Relaxed structures: SrLaAgSeTe2

In SrLaAgSeTe2, one Se atom in 6 was replaced by Cl, As or Sb. All runs used one cell of 36 atoms, in which the atoms and the lattice relaxed.

SrLaAgSeTe2 (Cmcm), relaxed in r2SCAN:
{"group": "Cmcm", "cell": {"a": 4.503, "b": 14.707, "c": 11.25}, "sites": [["Ag", "4c", 0, 0.4777, 0.25], ["La", "4a", 0, 0, 0], ["Se", "4c", 0, 0.0827, 0.25], ["Sr", "4c", 0, 0.2641, 0.75], ["Te", "8f", 0, 0.3509, 0.065]]}

SrLaAgSeTe2 (Cmcm), relaxed in r2SCAN+rVV10:
{"group": "Cmcm", "cell": {"a": 4.475, "b": 14.6, "c": 11.164}, "sites": [["Ag", "4c", 0, 0.4775, 0.25], ["La", "4a", 0, 0, 0], ["Se", "4c", 0, 0.0832, 0.25], ["Sr", "4c", 0, 0.2638, 0.75], ["Te", "8f", 0, 0.3498, 0.0646]]}

SrLaAgSeTe2 (Cmcm), relaxed in HISS:
{"group": "Cmcm", "cell": {"a": 4.499, "b": 14.664, "c": 11.246}, "sites": [["Ag", "4c", 0, 0.4774, 0.25], ["La", "4a", 0, 0, 0], ["Se", "4c", 0, 0.0824, 0.25], ["Sr", "4c", 0, 0.2644, 0.75], ["Te", "8f", 0, 0.351, 0.0642]]}

Cl substituting for Se in SrLaAgSeTe2 (Cmcm), 1 in 6, relaxed in r2SCAN:
{"group": "Amm2", "cell": {"a": 11.246, "b": 13.449, "c": 14.759}, "sites": [["Ag", "2a", 0, 0, 0.8104], ["Ag", "2b", 0.5, 0, 0.8552], ["Ag", "4d", 0, 0.1678, 0.3088], ["Ag", "4e", 0.5, 0.195, 0.3689], ["Cl", "2b", 0.5, 0, 0.2451], ["La", "4c", 0.2455, 0, 0.3335], ["La", "8f", 0.2482, 0.1657, 0.8328], ["Se", "2a", 0, 0, 0.4136], ["Se", "4d", 0, 0.1671, 0.9152], ["Se", "4e", 0.5, 0.1656, 0.7479], ["Sr", "2a", 0, 0, 0.0692], ["Sr", "2b", 0.5, 0, 0.5956], ["Sr", "4d", 0, 0.1674, 0.571], ["Sr", "4e", 0.5, 0.1681, 0.094], ["Te", "4c", 0.1837, 0, 0.6829], ["Te", "4c", 0.317, 0, 0.9834], ["Te", "8f", 0.1863, 0.1654, 0.1835], ["Te", "8f", 0.3135, 0.164, 0.4835]]}

Cl substituting for Se in SrLaAgSeTe2 (Cmcm), 1 in 6, relaxed in PBEsol:
{"group": "Amm2", "cell": {"a": 11.047, "b": 13.196, "c": 14.484}, "sites": [["Ag", "2a", 0, 0, 0.8099], ["Ag", "2b", 0.5, 0, 0.8558], ["Ag", "4d", 0, 0.1673, 0.3084], ["Ag", "4e", 0.5, 0.1925, 0.3689], ["Cl", "2b", 0.5, 0, 0.2464], ["La", "4c", 0.247, 0, 0.3329], ["La", "8f", 0.2485, 0.1659, 0.8329], ["Se", "2a", 0, 0, 0.4129], ["Se", "4d", 0, 0.1672, 0.9149], ["Se", "4e", 0.5, 0.1656, 0.7484], ["Sr", "2a", 0, 0, 0.0689], ["Sr", "2b", 0.5, 0, 0.596], ["Sr", "4d", 0, 0.1673, 0.5706], ["Sr", "4e", 0.5, 0.168, 0.0943], ["Te", "4c", 0.1841, 0, 0.6804], ["Te", "4c", 0.3166, 0, 0.986], ["Te", "8f", 0.1863, 0.1655, 0.1808], ["Te", "8f", 0.3129, 0.164, 0.4863]]}

Cl substituting for Se in SrLaAgSeTe2 (Cmcm), 1 in 6, relaxed in r2SCAN+rVV10:
{"group": "Amm2", "cell": {"a": 11.153, "b": 13.361, "c": 14.653}, "sites": [["Ag", "2a", 0, 0, 0.8104], ["Ag", "2b", 0.5, 0, 0.8553], ["Ag", "4d", 0, 0.1677, 0.3087], ["Ag", "4e", 0.5, 0.1922, 0.3676], ["Cl", "2b", 0.5, 0, 0.2458], ["La", "4c", 0.2463, 0, 0.3335], ["La", "8f", 0.2484, 0.1657, 0.8329], ["Se", "2a", 0, 0, 0.414], ["Se", "4d", 0, 0.1671, 0.9158], ["Se", "4e", 0.5, 0.1658, 0.7476], ["Sr", "2a", 0, 0, 0.0695], ["Sr", "2b", 0.5, 0, 0.5956], ["Sr", "4d", 0, 0.1673, 0.5711], ["Sr", "4e", 0.5, 0.168, 0.0941], ["Te", "4c", 0.1842, 0, 0.6818], ["Te", "4c", 0.3166, 0, 0.9846], ["Te", "8f", 0.1869, 0.1654, 0.1824], ["Te", "8f", 0.3132, 0.1642, 0.4846]]}

Cl substituting for Se in SrLaAgSeTe2 (Cmcm), 1 in 6, relaxed in HSE06:
{"group": "Amm2", "cell": {"a": 11.231, "b": 13.443, "c": 14.696}, "sites": [["Ag", "2a", 0, 0, 0.8101], ["Ag", "2b", 0.5, 0, 0.855], ["Ag", "4d", 0, 0.1679, 0.3086], ["Ag", "4e", 0.5, 0.1961, 0.37], ["Cl", "2b", 0.5, 0, 0.2454], ["La", "4c", 0.2453, 0, 0.3335], ["La", "8f", 0.2483, 0.1657, 0.8329], ["Se", "2a", 0, 0, 0.4136], ["Se", "4d", 0, 0.1671, 0.9153], ["Se", "4e", 0.5, 0.1657, 0.7477], ["Sr", "2a", 0, 0, 0.0695], ["Sr", "2b", 0.5, 0, 0.5951], ["Sr", "4d", 0, 0.1675, 0.5715], ["Sr", "4e", 0.5, 0.1682, 0.0935], ["Te", "4c", 0.1845, 0, 0.6825], ["Te", "4c", 0.3163, 0, 0.9835], ["Te", "8f", 0.187, 0.1654, 0.1831], ["Te", "8f", 0.3124, 0.1639, 0.4838]]}

As substituting for Se in SrLaAgSeTe2 (Cmcm), 1 in 6, spin-polarized, relaxed in r2SCAN:
{"group": "Amm2", "cell": {"a": 11.238, "b": 13.51, "c": 14.693}, "sites": [["Ag", "2a", 0, 0, 0.8114], ["Ag", "2b", 0.5, 0, 0.8557], ["Ag", "4d", 0, 0.1657, 0.3111], ["Ag", "4e", 0.5, 0.1535, 0.3536], ["As", "2b", 0.5, 0, 0.2488], ["La", "4c", 0.2524, 0, 0.3332], ["La", "8f", 0.251, 0.1669, 0.8333], ["Se", "2a", 0, 0, 0.4157], ["Se", "4d", 0, 0.1673, 0.9155], ["Se", "4e", 0.5, 0.1671, 0.7525], ["Sr", "2a", 0, 0, 0.0684], ["Sr", "2b", 0.5, 0, 0.5986], ["Sr", "4d", 0, 0.1668, 0.5691], ["Sr", "4e", 0.5, 0.1659, 0.0995], ["Te", "4c", 0.1848, 0, 0.6841], ["Te", "4c", 0.3141, 0, 0.982], ["Te", "8f", 0.184, 0.1666, 0.1835], ["Te", "8f", 0.3158, 0.1677, 0.4832]]}

As substituting for Se in SrLaAgSeTe2 (Cmcm), 1 in 6, spin-polarized, relaxed in PBEsol:
{"group": "Amm2", "cell": {"a": 11.048, "b": 13.245, "c": 14.414}, "sites": [["Ag", "2a", 0, 0, 0.8107], ["Ag", "2b", 0.5, 0, 0.8563], ["Ag", "4d", 0, 0.1659, 0.3101], ["Ag", "4e", 0.5, 0.1568, 0.3543], ["As", "2b", 0.5, 0, 0.2493], ["La", "4c", 0.2528, 0, 0.3333], ["La", "8f", 0.2507, 0.167, 0.8334], ["Se", "2a", 0, 0, 0.4152], ["Se", "4d", 0, 0.1672, 0.9154], ["Se", "4e", 0.5, 0.1671, 0.7525], ["Sr", "2a", 0, 0, 0.0686], ["Sr", "2b", 0.5, 0, 0.5981], ["Sr", "4d", 0, 0.1667, 0.569], ["Sr", "4e", 0.5, 0.1657, 0.0997], ["Te", "4c", 0.1851, 0, 0.6815], ["Te", "4c", 0.314, 0, 0.9847], ["Te", "8f", 0.1846, 0.1666, 0.1808], ["Te", "8f", 0.3153, 0.1677, 0.4859]]}

As substituting for Se in SrLaAgSeTe2 (Cmcm), 1 in 6, spin-polarized, relaxed in r2SCAN+rVV10:
{"group": "Amm2", "cell": {"a": 11.158, "b": 13.426, "c": 14.576}, "sites": [["Ag", "2a", 0, 0, 0.8111], ["Ag", "2b", 0.5, 0, 0.8559], ["Ag", "4d", 0, 0.1658, 0.3109], ["Ag", "4e", 0.5, 0.155, 0.3536], ["As", "2b", 0.5, 0, 0.2488], ["La", "4c", 0.2525, 0, 0.3332], ["La", "8f", 0.2508, 0.167, 0.8334], ["Se", "2a", 0, 0, 0.416], ["Se", "4d", 0, 0.1672, 0.916], ["Se", "4e", 0.5, 0.167, 0.752], ["Sr", "2a", 0, 0, 0.0689], ["Sr", "2b", 0.5, 0, 0.598], ["Sr", "4d", 0, 0.1667, 0.5693], ["Sr", "4e", 0.5, 0.1659, 0.0993], ["Te", "4c", 0.1854, 0, 0.6829], ["Te", "4c", 0.3137, 0, 0.9832], ["Te", "8f", 0.1846, 0.1667, 0.1824], ["Te", "8f", 0.3152, 0.1677, 0.4843]]}

Sb substituting for Se in SrLaAgSeTe2 (Cmcm), 1 in 6, relaxed in r2SCAN:
{"group": "Amm2", "cell": {"a": 11.278, "b": 13.539, "c": 14.798}, "sites": [["Ag", "2a", 0, 0, 0.8119], ["Ag", "2b", 0.5, 0, 0.8541], ["Ag", "4d", 0, 0.1669, 0.3128], ["Ag", "4e", 0.5, 0.1556, 0.3565], ["La", "4c", 0.2451, 0, 0.339], ["La", "8f", 0.2509, 0.1667, 0.8322], ["Sb", "2b", 0.5, 0, 0.2408], ["Se", "2a", 0, 0, 0.4193], ["Se", "4d", 0, 0.1671, 0.9158], ["Se", "4e", 0.5, 0.1671, 0.7515], ["Sr", "2a", 0, 0, 0.0681], ["Sr", "2b", 0.5, 0, 0.5997], ["Sr", "4d", 0, 0.1687, 0.5712], ["Sr", "4e", 0.5, 0.173, 0.0893], ["Te", "4c", 0.1838, 0, 0.6847], ["Te", "4c", 0.3138, 0, 0.9793], ["Te", "8f", 0.1823, 0.1641, 0.1859], ["Te", "8f", 0.3138, 0.168, 0.4833]]}

Sb substituting for Se in SrLaAgSeTe2 (Cmcm), 1 in 6, relaxed in PBEsol:
{"group": "Amm2", "cell": {"a": 11.075, "b": 13.293, "c": 14.508}, "sites": [["Ag", "2a", 0, 0, 0.8117], ["Ag", "2b", 0.5, 0, 0.8542], ["Ag", "4d", 0, 0.1664, 0.3122], ["Ag", "4e", 0.5, 0.159, 0.357], ["La", "4c", 0.2457, 0, 0.3388], ["La", "8f", 0.2506, 0.1667, 0.8325], ["Sb", "2b", 0.5, 0, 0.2408], ["Se", "2a", 0, 0, 0.4191], ["Se", "4d", 0, 0.1672, 0.9158], ["Se", "4e", 0.5, 0.1674, 0.7515], ["Sr", "2a", 0, 0, 0.0684], ["Sr", "2b", 0.5, 0, 0.5989], ["Sr", "4d", 0, 0.1686, 0.5713], ["Sr", "4e", 0.5, 0.173, 0.0891], ["Te", "4c", 0.1838, 0, 0.6823], ["Te", "4c", 0.3142, 0, 0.9821], ["Te", "8f", 0.1832, 0.1639, 0.1833], ["Te", "8f", 0.3132, 0.1677, 0.4859]]}

Sb substituting for Se in SrLaAgSeTe2 (Cmcm), 1 in 6, relaxed in r2SCAN+rVV10:
{"group": "Amm2", "cell": {"a": 11.189, "b": 13.454, "c": 14.687}, "sites": [["Ag", "2a", 0, 0, 0.8118], ["Ag", "2b", 0.5, 0, 0.8541], ["Ag", "4d", 0, 0.1666, 0.3126], ["Ag", "4e", 0.5, 0.1565, 0.3568], ["La", "4c", 0.2453, 0, 0.3389], ["La", "8f", 0.2508, 0.1668, 0.8323], ["Sb", "2b", 0.5, 0, 0.2407], ["Se", "2a", 0, 0, 0.4199], ["Se", "4d", 0, 0.1672, 0.9162], ["Se", "4e", 0.5, 0.1672, 0.751], ["Sr", "2a", 0, 0, 0.0683], ["Sr", "2b", 0.5, 0, 0.599], ["Sr", "4d", 0, 0.1686, 0.5715], ["Sr", "4e", 0.5, 0.1729, 0.0891], ["Te", "4c", 0.1843, 0, 0.6835], ["Te", "4c", 0.3135, 0, 0.9805], ["Te", "8f", 0.183, 0.164, 0.1847], ["Te", "8f", 0.3131, 0.1679, 0.4845]]}

Sb substituting for Se in SrLaAgSeTe2 (Cmcm), 1 in 6, relaxed in HSE06:
{"group": "Amm2", "cell": {"a": 11.277, "b": 13.519, "c": 14.718}, "sites": [["Ag", "2a", 0, 0, 0.8113], ["Ag", "2b", 0.5, 0, 0.8554], ["Ag", "4d", 0, 0.1671, 0.3126], ["Ag", "4e", 0.5, 0.1576, 0.3559], ["La", "4c", 0.2448, 0, 0.3388], ["La", "8f", 0.2507, 0.1666, 0.8323], ["Sb", "2b", 0.5, 0, 0.2404], ["Se", "2a", 0, 0, 0.4192], ["Se", "4d", 0, 0.1669, 0.9159], ["Se", "4e", 0.5, 0.1666, 0.7518], ["Sr", "2a", 0, 0, 0.0689], ["Sr", "2b", 0.5, 0, 0.599], ["Sr", "4d", 0, 0.1688, 0.5716], ["Sr", "4e", 0.5, 0.1732, 0.0892], ["Te", "4c", 0.1848, 0, 0.684], ["Te", "4c", 0.3127, 0, 0.9803], ["Te", "8f", 0.1834, 0.1645, 0.1855], ["Te", "8f", 0.3132, 0.1679, 0.4835]]}
